Relaxed structures: NbRh5

Biaxial strain was applied to NbRh5 in the (001) plane. Positive strain is tensile. The atoms and the rest of the lattice relaxed, so that the only stress is the imposed one.

NbRh5 (Cmmm), relaxed in r2SCAN+SOC:
{"group": "Cmmm", "cell": {"a": 3.85, "b": 11.508, "c": 3.864}, "sites": [["Nb", "2a", 0, 0, 0], ["Rh", "2c", 0, 0.5, 0.5], ["Rh", "4i", 0, 0.3372, 0], ["Rh", "4j", 0, 0.1682, 0.5]]}

NbRh5 (Cmmm), relaxed in HSE06:
{"group": "Cmmm", "cell": {"a": 3.829, "b": 11.435, "c": 3.845}, "sites": [["Nb", "2a", 0, 0, 0], ["Rh", "2c", 0, 0.5, 0.5], ["Rh", "4i", 0, 0.3378, 0], ["Rh", "4j", 0, 0.1676, 0.5]]}

NbRh5 (Cmmm), relaxed in HISS:
{"group": "Cmmm", "cell": {"a": 3.815, "b": 11.403, "c": 3.838}, "sites": [["Nb", "2a", 0, 0, 0], ["Rh", "2c", 0, 0.5, 0.5], ["Rh", "4i", 0, 0.338, 0], ["Rh", "4j", 0, 0.1674, 0.5]]}

NbRh5 (Cmmm), -2.4% biaxial strain in the (001) plane, relaxed in r2SCAN:
{"group": "Cmmm", "cell": {"a": 3.757, "b": 11.228, "c": 3.952}, "sites": [["Nb", "2a", 0, 0, 0], ["Rh", "2c", 0, 0.5, 0.5], ["Rh", "4i", 0, 0.337, 0], ["Rh", "4j", 0, 0.1684, 0.5]]}

NbRh5 (Cmmm), -2.4% biaxial strain in the (001) plane, relaxed in PBEsol:
{"group": "Cmmm", "cell": {"a": 3.737, "b": 11.173, "c": 3.926}, "sites": [["Nb", "2a", 0, 0, 0], ["Rh", "2c", 0, 0.5, 0.5], ["Rh", "4i", 0, 0.3365, 0], ["Rh", "4j", 0, 0.1684, 0.5]]}

NbRh5 (Cmmm), -2.4% biaxial strain in the (001) plane, relaxed in r2SCAN+SOC:
{"group": "Cmmm", "cell": {"a": 3.757, "b": 11.231, "c": 3.953}, "sites": [["Nb", "2a", 0, 0, 0], ["Rh", "2c", 0, 0.5, 0.5], ["Rh", "4i", 0, 0.3369, 0], ["Rh", "4j", 0, 0.1684, 0.5]]}

NbRh5 (Cmmm), -2.4% biaxial strain in the (001) plane, relaxed in HSE06:
{"group": "Cmmm", "cell": {"a": 3.737, "b": 11.163, "c": 3.929}, "sites": [["Nb", "2a", 0, 0, 0], ["Rh", "2c", 0, 0.5, 0.5], ["Rh", "4i", 0, 0.3374, 0], ["Rh", "4j", 0, 0.1678, 0.5]]}

NbRh5 (Cmmm), -2.4% biaxial strain in the (001) plane, relaxed in HISS:
{"group": "Cmmm", "cell": {"a": 3.724, "b": 11.128, "c": 3.922}, "sites": [["Nb", "2a", 0, 0, 0], ["Rh", "2c", 0, 0.5, 0.5], ["Rh", "4i", 0, 0.3375, 0], ["Rh", "4j", 0, 0.1677, 0.5]]}

NbRh5 (Cmmm), -1.2% biaxial strain in the (001) plane, relaxed in r2SCAN:
{"group": "Cmmm", "cell": {"a": 3.803, "b": 11.366, "c": 3.907}, "sites": [["Nb", "2a", 0, 0, 0], ["Rh", "2c", 0, 0.5, 0.5], ["Rh", "4i", 0, 0.3371, 0], ["Rh", "4j", 0, 0.1683, 0.5]]}

NbRh5 (Cmmm), -1.2% biaxial strain in the (001) plane, relaxed in PBEsol:
{"group": "Cmmm", "cell": {"a": 3.783, "b": 11.311, "c": 3.881}, "sites": [["Nb", "2a", 0, 0, 0], ["Rh", "2c", 0, 0.5, 0.5], ["Rh", "4i", 0, 0.3366, 0], ["Rh", "4j", 0, 0.1683, 0.5]]}

NbRh5 (Cmmm), -1.2% biaxial strain in the (001) plane, relaxed in r2SCAN+SOC:
{"group": "Cmmm", "cell": {"a": 3.803, "b": 11.369, "c": 3.907}, "sites": [["Nb", "2a", 0, 0, 0], ["Rh", "2c", 0, 0.5, 0.5], ["Rh", "4i", 0, 0.3371, 0], ["Rh", "4j", 0, 0.1683, 0.5]]}

NbRh5 (Cmmm), -1.2% biaxial strain in the (001) plane, relaxed in HSE06:
{"group": "Cmmm", "cell": {"a": 3.783, "b": 11.3, "c": 3.887}, "sites": [["Nb", "2a", 0, 0, 0], ["Rh", "2c", 0, 0.5, 0.5], ["Rh", "4i", 0, 0.3376, 0], ["Rh", "4j", 0, 0.1677, 0.5]]}

NbRh5 (Cmmm), -1.2% biaxial strain in the (001) plane, relaxed in HISS:
{"group": "Cmmm", "cell": {"a": 3.77, "b": 11.265, "c": 3.88}, "sites": [["Nb", "2a", 0, 0, 0], ["Rh", "2c", 0, 0.5, 0.5], ["Rh", "4i", 0, 0.3377, 0], ["Rh", "4j", 0, 0.1675, 0.5]]}

NbRh5 (Cmmm), +1.2% biaxial strain in the (001) plane, relaxed in r2SCAN:
{"group": "Cmmm", "cell": {"a": 3.896, "b": 11.642, "c": 3.821}, "sites": [["Nb", "2a", 0, 0, 0], ["Rh", "2c", 0, 0.5, 0.5], ["Rh", "4i", 0, 0.3374, 0], ["Rh", "4j", 0, 0.1681, 0.5]]}

NbRh5 (Cmmm), +1.2% biaxial strain in the (001) plane, relaxed in PBEsol:
{"group": "Cmmm", "cell": {"a": 3.875, "b": 11.585, "c": 3.796}, "sites": [["Nb", "2a", 0, 0, 0], ["Rh", "2c", 0, 0.5, 0.5], ["Rh", "4i", 0, 0.3368, 0], ["Rh", "4j", 0, 0.1683, 0.5]]}

NbRh5 (Cmmm), +1.2% biaxial strain in the (001) plane, relaxed in r2SCAN+SOC:
{"group": "Cmmm", "cell": {"a": 3.896, "b": 11.646, "c": 3.821}, "sites": [["Nb", "2a", 0, 0, 0], ["Rh", "2c", 0, 0.5, 0.5], ["Rh", "4i", 0, 0.3374, 0], ["Rh", "4j", 0, 0.1681, 0.5]]}

NbRh5 (Cmmm), +1.2% biaxial strain in the (001) plane, relaxed in HSE06:
{"group": "Cmmm", "cell": {"a": 3.875, "b": 11.574, "c": 3.804}, "sites": [["Nb", "2a", 0, 0, 0], ["Rh", "2c", 0, 0.5, 0.5], ["Rh", "4i", 0, 0.338, 0], ["Rh", "4j", 0, 0.1674, 0.5]]}

NbRh5 (Cmmm), +1.2% biaxial strain in the (001) plane, relaxed in HISS:
{"group": "Cmmm", "cell": {"a": 3.861, "b": 11.538, "c": 3.797}, "sites": [["Nb", "2a", 0, 0, 0], ["Rh", "2c", 0, 0.5, 0.5], ["Rh", "4i", 0, 0.3382, 0], ["Rh", "4j", 0, 0.1672, 0.5]]}

NbRh5 (Cmmm), +2.4% biaxial strain in the (001) plane, relaxed in r2SCAN:
{"group": "Cmmm", "cell": {"a": 3.942, "b": 11.78, "c": 3.778}, "sites": [["Nb", "2a", 0, 0, 0], ["Rh", "2c", 0, 0.5, 0.5], ["Rh", "4i", 0, 0.3376, 0], ["Rh", "4j", 0, 0.168, 0.5]]}

NbRh5 (Cmmm), +2.4% biaxial strain in the (001) plane, relaxed in PBEsol:
{"group": "Cmmm", "cell": {"a": 3.921, "b": 11.723, "c": 3.754}, "sites": [["Nb", "2a", 0, 0, 0], ["Rh", "2c", 0, 0.5, 0.5], ["Rh", "4i", 0, 0.3369, 0], ["Rh", "4j", 0, 0.1682, 0.5]]}

NbRh5 (Cmmm), +2.4% biaxial strain in the (001) plane, relaxed in r2SCAN+SOC:
{"group": "Cmmm", "cell": {"a": 3.942, "b": 11.784, "c": 3.778}, "sites": [["Nb", "2a", 0, 0, 0], ["Rh", "2c", 0, 0.5, 0.5], ["Rh", "4i", 0, 0.3375, 0], ["Rh", "4j", 0, 0.168, 0.5]]}

NbRh5 (Cmmm), +2.4% biaxial strain in the (001) plane, relaxed in HSE06:
{"group": "Cmmm", "cell": {"a": 3.921, "b": 11.712, "c": 3.764}, "sites": [["Nb", "2a", 0, 0, 0], ["Rh", "2c", 0, 0.5, 0.5], ["Rh", "4i", 0, 0.3383, 0], ["Rh", "4j", 0, 0.1671, 0.5]]}

NbRh5 (Cmmm), +2.4% biaxial strain in the (001) plane, relaxed in HISS:
{"group": "Cmmm", "cell": {"a": 3.907, "b": 11.675, "c": 3.757}, "sites": [["Nb", "2a", 0, 0, 0], ["Rh", "2c", 0, 0.5, 0.5], ["Rh", "4i", 0, 0.3384, 0], ["Rh", "4j", 0, 0.1668, 0.5]]}

NbRh5 (Cmmm), +2.4% biaxial strain in the (001) plane, other dimensions held, relaxed in r2SCAN:
{"group": "Cmmm", "cell": {"a": 3.942, "b": 11.78, "c": 3.863}, "sites": [["Nb", "2a", 0, 0, 0], ["Rh", "2c", 0, 0.5, 0.5], ["Rh", "4i", 0, 0.3381, 0], ["Rh", "4j", 0, 0.168, 0.5]]}

NbRh5 (Cmmm), +2.4% biaxial strain in the (001) plane, other dimensions held, relaxed in PBEsol:
{"group": "Cmmm", "cell": {"a": 3.921, "b": 11.723, "c": 3.838}, "sites": [["Nb", "2a", 0, 0, 0], ["Rh", "2c", 0, 0.5, 0.5], ["Rh", "4i", 0, 0.3374, 0], ["Rh", "4j", 0, 0.1682, 0.5]]}

NbRh5 (Cmmm), +2.4% biaxial strain in the (001) plane, other dimensions held, relaxed in r2SCAN+SOC:
{"group": "Cmmm", "cell": {"a": 3.942, "b": 11.784, "c": 3.864}, "sites": [["Nb", "2a", 0, 0, 0], ["Rh", "2c", 0, 0.5, 0.5], ["Rh", "4i", 0, 0.3381, 0], ["Rh", "4j", 0, 0.168, 0.5]]}

NbRh5 (Cmmm), +2.4% biaxial strain in the (001) plane, other dimensions held, relaxed in HSE06:
{"group": "Cmmm", "cell": {"a": 3.921, "b": 11.712, "c": 3.844}, "sites": [["Nb", "2a", 0, 0, 0], ["Rh", "2c", 0, 0.5, 0.5], ["Rh", "4i", 0, 0.3388, 0], ["Rh", "4j", 0, 0.167, 0.5]]}

NbRh5 (Cmmm), +2.4% biaxial strain in the (001) plane, other dimensions held, relaxed in HISS:
{"group": "Cmmm", "cell": {"a": 3.907, "b": 11.675, "c": 3.839}, "sites": [["Nb", "2a", 0, 0, 0], ["Rh", "2c", 0, 0.5, 0.5], ["Rh", "4i", 0, 0.3389, 0], ["Rh", "4j", 0, 0.1667, 0.5]]}
